Relaxed structures: AuIn8Bi2

The outermost plane of In on both faces of a (100) film of AuIn8Bi2 was replaced by Ga, Ag or Sn. The film has 11 atoms in its cell. They relaxed, at the in-plane lattice that an earlier step gave it.

A (100) film of AuIn8Bi2, about 8 Å thick (on the ordered crystal's own axes), relaxed in PBEsol:
11
Lattice="4.8467 0 0 0 7.1991 0 0 0 20.0735" pbc="T T F"
In 0 2.355 6.96
Bi 0 5.956 7.613
In 2.423 0.677 7.718
In 2.423 4.034 7.711
In 0 0.742 10.037
Au 2.423 2.359 10.037
In 0 3.977 10.036
In 2.423 0.684 12.362
In 2.423 4.041 12.355
Bi 0 5.962 12.461
In 0 2.363 13.114

A (100) film of AuIn8Bi2, about 8 Å thick (on the ordered crystal's own axes), relaxed in r2SCAN:
11
Lattice="4.8467 0 0 0 7.1991 0 0 0 20.0735" pbc="T T F"
In 0 2.356 6.305
Bi 0 5.956 7.543
In 2.423 0.777 7.648
In 2.423 3.934 7.642
In 0 0.722 10.037
Au 2.423 2.359 10.037
In 0 3.997 10.037
In 2.423 0.785 12.431
In 2.423 3.941 12.426
Bi 0 5.962 12.53
In 0 2.363 13.768

A (100) film of AuIn8Bi2, about 8 Å thick (on the ordered crystal's own axes), with Ga for the outermost In, relaxed in PBEsol:
11
Lattice="4.8467 0 0 0 7.1991 0 0 0 19.4979" pbc="T T F"
Ga 0 2.355 7.117
Bi 0 5.957 7.301
In 2.423 0.715 7.366
In 2.423 3.996 7.358
In 0 0.693 9.75
Au 2.423 2.359 9.749
In 0 4.026 9.748
In 2.423 0.723 12.14
In 2.423 4.003 12.132
Bi 0 5.961 12.197
Ga 0 2.363 12.38

A (100) film of AuIn8Bi2, about 8 Å thick (on the ordered crystal's own axes), with Ga for the outermost In, relaxed in r2SCAN:
11
Lattice="4.8467 0 0 0 7.1991 0 0 0 19.4979" pbc="T T F"
Ga 0 2.349 7.048
In 2.423 0.728 7.329
In 2.423 3.969 7.297
Bi 0 5.955 7.289
Au 2.423 2.359 9.749
In 0 4.012 9.743
In 0 0.707 9.754
In 2.423 0.75 12.201
In 2.423 3.99 12.169
Bi 0 5.963 12.209
Ga 0 2.37 12.45

A (100) film of AuIn8Bi2, about 8 Å thick (on the ordered crystal's own axes), with Ag for the outermost In, relaxed in PBEsol:
11
Lattice="4.8467 0 0 0 7.1991 0 0 0 19.4979" pbc="T T F"
Ag 0 2.358 7.245
In 2.423 0.773 7.273
In 2.423 3.94 7.268
Bi 0 5.957 7.267
In 0 0.677 9.749
Au 2.423 2.359 9.749
In 0 4.041 9.749
In 2.423 0.778 12.23
In 2.423 3.945 12.225
Bi 0 5.96 12.231
Ag 0 2.361 12.253

A (100) film of AuIn8Bi2, about 8 Å thick (on the ordered crystal's own axes), with Ag for the outermost In, relaxed in r2SCAN:
11
Lattice="4.8467 0 0 0 7.1991 0 0 0 19.4979" pbc="T T F"
Ag 0 2.357 7.101
In 2.423 0.785 7.222
In 2.423 3.927 7.212
Bi 0 5.957 7.254
In 0 0.689 9.749
Au 2.423 2.359 9.749
In 0 4.029 9.748
Bi 0 5.961 12.243
In 2.423 0.791 12.286
In 2.423 3.934 12.276
Ag 0 2.362 12.397

A (100) film of AuIn8Bi2, about 8 Å thick (on the ordered crystal's own axes), with Sn for the outermost In, relaxed in PBEsol:
11
Lattice="4.8467 0 0 0 7.1991 0 0 0 19.4979" pbc="T T F"
Sn 0 2.353 6.182
In 2.423 0.789 7.341
In 2.423 3.92 7.334
Bi 0 5.955 7.252
In 0 0.742 9.749
Au 2.423 2.359 9.749
In 0 3.976 9.749
In 2.423 0.799 12.164
In 2.423 3.93 12.157
Bi 0 5.962 12.246
Sn 0 2.366 13.316

A (100) film of AuIn8Bi2, about 8 Å thick (on the ordered crystal's own axes), with Sn for the outermost In, relaxed in r2SCAN:
11
Lattice="4.8467 0 0 0 7.1991 0 0 0 19.4979" pbc="T T F"
Sn 0 2.36 5.943
Bi 0 5.961 7.211
In 2.423 0.847 7.269
In 2.423 3.873 7.269
Au 2.423 2.359 9.749
In 0 3.993 9.747
In 0 0.726 9.751
In 2.423 0.845 12.229
In 2.423 3.872 12.229
Bi 0 5.957 12.287
Sn 0 2.359 13.554
